Trigonal Hf2ZrS3Se3 from first principles

The starting structure is that of HfSe2 (P-3m1), with 1/3 of the Hf replaced by Zr and 1/2 of the Se replaced by S in one ordered arrangement.

Method
VASP relaxed the cell in HSE06+D3, with PBE PAW potentials (S, Se, Zr_sv, Hf_pv), a 450 eV cutoff, Gaussian smearing of 0.02 eV, 25% exact exchange screened at 0.2 1/Å, Pulay mixing, and energies, forces and stresses corrected to twice the k-points along each axis by r2SCAN's change. That geometry also served for the hybrid HSEsol+SOC (our DFT code). A copy was also relaxed with r2SCAN+D3(BJ) (our DFT code).

Computing times, on virtual CPUs of a shared AMD EPYC server
Method | k-points | One run
HSE06+D3 (VASP) | 3×3×3 | not given
r2SCAN+D3(BJ) (our DFT code) | 5×5×4 | 72 s on 1 CPU
r2SCAN (VASP) | 5×5×4 | not given
mTASK (VASP) | 5×5×4 | not given
HSEsol+SOC (our DFT code) | 3×3×3 | 3.7 min on 4 CPUs
One run is the wall time to compute the 9-atom cell from scratch, at fixed geometry with those k-points, plus any analysis of its bands, orbitals and charges, which differs between methods. Semilocal runs correct the energies, forces and stresses of HSE06+D3 (VASP) and HSEsol+SOC (our DFT code) for a coarse k-mesh, and a single run's time leaves them out.

The formation energy's elemental references include the S8 molecule. HSE06+D3 (VASP): In tests on layered crystals, this functional mostly had a layer's own lattice within 1%, but put the layers 2 to 3% too far apart. HSEsol is HSE06's screened hybrid on PBEsol in place of PBE. The HSE06+D3 k-mesh is coarse, which can put its gap about 0.05 eV off.

Properties
Property | Method and value
Band gap (eV) | HSE06+D3 gives 1.38, r2SCAN+D3(BJ) gives 0.98, HSEsol+SOC gives 1.15
Formation energy (eV/atom) | r2SCAN+D3(BJ) gives −1.724
Volume per atom (Å³) | HSE06+D3 gives 24.30, r2SCAN+D3(BJ) gives 23.89
Harmonic-mean electron mass (m_e) | HSE06+D3 gives 0.562, r2SCAN+D3(BJ) gives 0.598, HSEsol+SOC gives 0.553

In HSE06+D3 the gap is indirect; the valence edge is mainly Se p and S p.

Stability
At 0 K, rVV10 in our DFT code finds no imaginary vibration at the zone centre.

Structure
The crystal is trigonal (P31m). Its primitive cell in POSCAR format:
Hf2ZrS3Se3
1.0
6.3899 0 0
-3.195 5.5339 0
0 0 6.1859
S Se Zr Hf
3 3 1 2
Direct
0.3375 0 0.2357
0 0.3375 0.2357
0.6625 0.6625 0.2357
0 0.6653 0.7523
0.6653 0 0.7523
0.3347 0.3347 0.7523
0 0 0.014
0.6667 0.3333 0.011
0.3333 0.6667 0.011